Relaxed structures: MgLaScPt2

In MgLaScPt2, a fraction x of the La atoms was replaced by Y. Every composition used one cell of 10 atoms with 2 of these sites, and the atoms and the lattice relaxed.

MgLaScPt2 (F222), relaxed in r2SCAN (our DFT code):
{"group": "F222", "cell": {"a": 5.968, "b": 5.974, "c": 12.305}, "sites": [["La", "4a", 0, 0, 0], ["Mg", "4c", 0.25, 0.25, 0.25], ["Pt", "8g", 0, 0, 0.3883], ["Sc", "4d", 0.25, 0.25, 0.75]]}

MgLaScPt2 (F222), relaxed in PBEsol (our DFT code):
{"group": "F222", "cell": {"a": 5.908, "b": 5.91, "c": 12.232}, "sites": [["La", "4a", 0, 0, 0], ["Mg", "4c", 0.25, 0.25, 0.25], ["Pt", "8g", 0, 0, 0.3895], ["Sc", "4d", 0.25, 0.25, 0.75]]}

MgLaScPt2 (F222), relaxed in vdW-DF2 (VASP):
{"group": "F222", "cell": {"a": 6.1, "b": 6.103, "c": 12.762}, "sites": [["La", "4a", 0, 0, 0], ["Mg", "4c", 0.25, 0.25, 0.25], ["Pt", "8g", 0, 0, 0.3847], ["Sc", "4d", 0.25, 0.25, 0.75]]}

MgLaScPt2 (F222), relaxed in r2SCAN+SOC (our DFT code):
{"group": "F222", "cell": {"a": 5.967, "b": 5.975, "c": 12.261}, "sites": [["La", "4a", 0, 0, 0], ["Mg", "4c", 0.25, 0.25, 0.25], ["Pt", "8g", 0, 0, 0.3888], ["Sc", "4d", 0.25, 0.25, 0.75]]}

MgLaScPt2 (F222), relaxed in HSE12s (our DFT code):
{"group": "F222", "cell": {"a": 5.969, "b": 5.979, "c": 12.345}, "sites": [["La", "4a", 0, 0, 0], ["Mg", "4c", 0.25, 0.25, 0.25], ["Pt", "8g", 0, 0, 0.388], ["Sc", "4d", 0.25, 0.25, 0.75]]}

MgLaScPt2 (F222), relaxed in HSE06 (our DFT code):
{"group": "F222", "cell": {"a": 5.958, "b": 5.966, "c": 12.366}, "sites": [["La", "4a", 0, 0, 0], ["Mg", "4c", 0.25, 0.25, 0.25], ["Pt", "8g", 0, 0, 0.3885], ["Sc", "4d", 0.25, 0.25, 0.75]]}

Mg2LaYSc2Pt4 (C222), relaxed in PBEsol (our DFT code):
{"group": "C222", "cell": {"a": 5.836, "b": 12.207, "c": 5.844}, "sites": [["La", "2c", 0, 0.5, 0.5], ["Mg", "4k", 0.25, 0.25, 0.7495], ["Pt", "4g", 0, 0.3907, 0], ["Pt", "4h", 0, 0.1096, 0.5], ["Sc", "4k", 0.25, 0.25, 0.246], ["Y", "2a", 0, 0, 0]]}

Mg2LaYSc2Pt4 (C222), relaxed in vdW-DF2 (VASP):
{"group": "C222", "cell": {"a": 6.022, "b": 12.675, "c": 6.03}, "sites": [["La", "2c", 0, 0.5, 0.5], ["Mg", "4k", 0.25, 0.25, 0.7493], ["Pt", "4g", 0, 0.387, 0], ["Pt", "4h", 0, 0.1134, 0.5], ["Sc", "4k", 0.25, 0.25, 0.2455], ["Y", "2a", 0, 0, 0]]}

Mg2LaYSc2Pt4 (C222), relaxed in r2SCAN+SOC (our DFT code):
{"group": "C222", "cell": {"a": 5.895, "b": 12.217, "c": 5.902}, "sites": [["La", "2c", 0, 0.5, 0.5], ["Mg", "4k", 0.25, 0.25, 0.7499], ["Pt", "4g", 0, 0.3902, 0], ["Pt", "4h", 0, 0.1101, 0.5], ["Sc", "4k", 0.25, 0.25, 0.2456], ["Y", "2a", 0, 0, 0]]}

Mg2LaYSc2Pt4 (C222), relaxed in HSE12s (our DFT code):
{"group": "C222", "cell": {"a": 5.903, "b": 12.306, "c": 5.899}, "sites": [["La", "2c", 0, 0.5, 0.5], ["Mg", "4k", 0.25, 0.25, 0.7494], ["Pt", "4g", 0, 0.3894, 0], ["Pt", "4h", 0, 0.1108, 0.5], ["Sc", "4k", 0.25, 0.25, 0.2458], ["Y", "2a", 0, 0, 0]]}

Mg2LaYSc2Pt4 (C222), relaxed in HSE06 (our DFT code):
{"group": "C222", "cell": {"a": 5.893, "b": 12.33, "c": 5.888}, "sites": [["La", "2c", 0, 0.5, 0.5], ["Mg", "4k", 0.25, 0.25, 0.7493], ["Pt", "4g", 0, 0.3898, 0], ["Pt", "4h", 0, 0.1104, 0.5], ["Sc", "4k", 0.25, 0.25, 0.2456], ["Y", "2a", 0, 0, 0]]}

MgYScPt2 (F222), relaxed in r2SCAN (our DFT code):
{"group": "F222", "cell": {"a": 5.827, "b": 5.834, "c": 12.201}, "sites": [["Mg", "4c", 0.25, 0.25, 0.25], ["Pt", "8g", 0, 0, 0.3908], ["Sc", "4d", 0.25, 0.25, 0.75], ["Y", "4a", 0, 0, 0]]}

MgYScPt2 (F222), relaxed in PBEsol (our DFT code):
{"group": "F222", "cell": {"a": 5.77, "b": 5.774, "c": 12.175}, "sites": [["Mg", "4c", 0.25, 0.25, 0.25], ["Pt", "8g", 0, 0, 0.3916], ["Sc", "4d", 0.25, 0.25, 0.75], ["Y", "4a", 0, 0, 0]]}

MgYScPt2 (F222), relaxed in vdW-DF2 (VASP):
{"group": "F222", "cell": {"a": 5.943, "b": 5.947, "c": 12.605}, "sites": [["Mg", "4c", 0.25, 0.25, 0.25], ["Pt", "8g", 0, 0, 0.3886], ["Sc", "4d", 0.25, 0.25, 0.75], ["Y", "4a", 0, 0, 0]]}

MgYScPt2 (F222), relaxed in r2SCAN+SOC (our DFT code):
{"group": "F222", "cell": {"a": 5.822, "b": 5.826, "c": 12.183}, "sites": [["Mg", "4c", 0.25, 0.25, 0.25], ["Pt", "8g", 0, 0, 0.3914], ["Sc", "4d", 0.25, 0.25, 0.75], ["Y", "4a", 0, 0, 0]]}

MgYScPt2 (F222), relaxed in HSE12s (our DFT code):
{"group": "F222", "cell": {"a": 5.83, "b": 5.841, "c": 12.239}, "sites": [["Mg", "4c", 0.25, 0.25, 0.25], ["Pt", "8g", 0, 0, 0.3906], ["Sc", "4d", 0.25, 0.25, 0.75], ["Y", "4a", 0, 0, 0]]}

MgYScPt2 (F222), relaxed in HSE06 (our DFT code):
{"group": "F222", "cell": {"a": 5.821, "b": 5.834, "c": 12.26}, "sites": [["Mg", "4c", 0.25, 0.25, 0.25], ["Pt", "8g", 0, 0, 0.3909], ["Sc", "4d", 0.25, 0.25, 0.75], ["Y", "4a", 0, 0, 0]]}
